Relaxed structures: CaMg2As2

In CaMg2As2, a fraction x of the Ca atoms was replaced by La. Every composition used one cell of 10 atoms with 2 of these sites, and the atoms and the lattice relaxed.

CaMg2As2 (P-3m1), relaxed in optPBE-vdW (VASP):
{"group": "P-3m1", "cell": {"a": 4.378, "c": 7.156}, "sites": [["As", "2d", "1/3", "2/3", 0.7509], ["Ca", "1a", 0, 0, 0], ["Mg", "2d", "1/3", "2/3", 0.3664]]}

CaLaMg4As4 (C2/m), relaxed in PBEsol (VASP):
{"group": "C2/m", "cell": {"a": 16.049, "b": 4.351, "c": 7.552, "beta": 117.95}, "sites": [["As", "4i", 0.1251, 0, 0.7901], ["As", "4i", 0.126, 0.5, 0.2942], ["Ca", "2d", 0, 0.5, 0.5], ["La", "2a", 0, 0, 0], ["Mg", "4i", 0.1823, 0, 0.5161], ["Mg", "4i", 0.1829, 0.5, 0.0153]]}

CaLaMg4As4 (C2/m), relaxed in optPBE-vdW (VASP):
{"group": "C2/m", "cell": {"a": 16.295, "b": 4.399, "c": 7.628, "beta": 117.77}, "sites": [["As", "4i", 0.1265, 0, 0.7912], ["As", "4i", 0.1276, 0.5, 0.2964], ["Ca", "2d", 0, 0.5, 0.5], ["La", "2a", 0, 0, 0], ["Mg", "4i", 0.1827, 0, 0.5161], ["Mg", "4i", 0.1832, 0.5, 0.0155]]}

LaMg2As2 (C2/m), relaxed in r2SCAN (VASP):
{"group": "C2/m", "cell": {"a": 7.56, "b": 4.373, "c": 7.274, "beta": 90.01}, "sites": [["As", "4i", 0.1668, 0.5, 0.2608], ["La", "2a", 0, 0, 0], ["Mg", "4i", 0.1668, 0.5, 0.6336]]}

LaMg2As2 (C2/m), relaxed in PBEsol (VASP):
{"group": "C2/m", "cell": {"a": 7.537, "b": 4.359, "c": 7.175, "beta": 90.01}, "sites": [["As", "4i", 0.1668, 0.5, 0.2558], ["La", "2a", 0, 0, 0], ["Mg", "4i", 0.1668, 0.5, 0.6347]]}

LaMg2As2 (C2/m), relaxed in optPBE-vdW (VASP):
{"group": "C2/m", "cell": {"a": 7.622, "b": 4.408, "c": 7.303, "beta": 90.01}, "sites": [["As", "4i", 0.1668, 0.5, 0.2595], ["La", "2a", 0, 0, 0], ["Mg", "4i", 0.1668, 0.5, 0.6345]]}
